Relaxed structures: In3NAs2

In In3NAs2, every In atom was replaced by Al or Ga. Each began in the structure of In3NAs2, and the atoms and the lattice relaxed within its symmetry.

In3NAs2 (Imm2), relaxed in WC (SIESTA):
{"group": "Imm2", "cell": {"a": 4.056, "b": 12.309, "c": 5.703}, "sites": [["As", "4d", 0, 0.3358, 0.9941], ["In", "2b", 0, 0.5, 0.6953], ["In", "4d", 0, 0.144, 0.7808], ["N", "2a", 0, 0, 0.0049]]}

Al3NAs2 (Imm2), relaxed in WC (SIESTA):
{"group": "Imm2", "cell": {"a": 3.711, "b": 11.28, "c": 5.17}, "sites": [["Al", "2b", 0, 0.5, 0.6806], ["Al", "4d", 0, 0.1394, 0.7894], ["As", "4d", 0, 0.337, 0.9946], ["N", "2a", 0, 0, 0.0014]]}

Ga3NAs2 (Imm2), relaxed in WC (SIESTA):
{"group": "Imm2", "cell": {"a": 3.758, "b": 11.334, "c": 5.257}, "sites": [["As", "4d", 0, 0.3359, 0.996], ["Ga", "2b", 0, 0.5, 0.691], ["Ga", "4d", 0, 0.1413, 0.7828], ["N", "2a", 0, 0, 0.0014]]}
